V2FeRu (Pmma)

V2FeRu was derived from VRu (Pm-3m) by making a 2 + 2 superlattice of Ru and Fe (110) planes.

How was it computed?
The geometry is from PBEsol (VASP, 500 eV cutoff) under symmetry constraints. Single-point runs followed with r2SCAN (VASP). Values from the machine-learned potential PET-OMat-S follow a separate relaxation.

Computing times, on virtual CPUs of a shared AMD EPYC server
Method | k-points | One run
PBEsol (VASP) | 12×9×4 | not given
r2SCAN (VASP) | 12×9×4 | not given
PET-OMat-S | n/a | under 1 s on 1 CPU
PBEsol+DMFT (w2dynamics) | 12×8×4 | 15 min on 16 CPUs
One run is the wall time to compute the 8-atom cell from scratch, at fixed geometry with those k-points, plus any analysis of its bands, orbitals and charges, which differs between methods. DMFT's k-points and times are for primitive cells, which can have fewer atoms, and one run covers its bands and all the iterations of its loop.

The density of states is a broadened average over interpolated bands, and can be 20% or more from the value at the Fermi level itself. The spins were started parallel, and another order may lie lower.

Where are the atoms?
data_V2FeRu
_symmetry_space_group_name_H-M 'Pmma'
_symmetry_Int_Tables_number 51
_cell_length_a 4.135
_cell_length_b 2.928
_cell_length_c 8.158
_cell_angle_alpha 90
_cell_angle_beta 90
_cell_angle_gamma 90
loop_
_atom_site_label
_atom_site_fract_x
_atom_site_fract_y
_atom_site_fract_z
V1 0.25 0 0.3878
V2 0.75 0 0.1384
Fe1 0.25 0.5 0.6268
Ru1 0.25 0.5 0.1258

What is known of its stability?
At 0 K, PET-OMat-S finds almost no stiffness against one strain.

What does the calculation predict?
Property | PBEsol | PET-OMat-S | r2SCAN
Formation energy (eV/atom) | −0.199 | −0.180 | n/a
Spin moment per atom (μB) | 0.31 | n/a | 0.34
Volume per atom (Å³) | 12.35 | 12.83 | n/a
Density of states within 0.4 eV of E_F (states/eV per atom) | 1.24 | n/a | 0.96

It has no band gap in PBEsol, and the states at the Fermi level are mainly V d and Fe d. Dynamical mean-field theory (PBEsol+DMFT in w2dynamics; U = 6.6 eV and J = 0.82 eV on Fe d; U = 4.7 eV and J = 0.62 eV on Ru d; U = 4.9 eV and J = 0.64 eV on V d) describes the paramagnet at 600 K. Such results depend on U and J. The paramagnet is a metal whose quasiparticles are damped, so its mass enhancement is rough. It has a mass enhancement of 1.9 and unscreened d moments of up to 0.9 μB.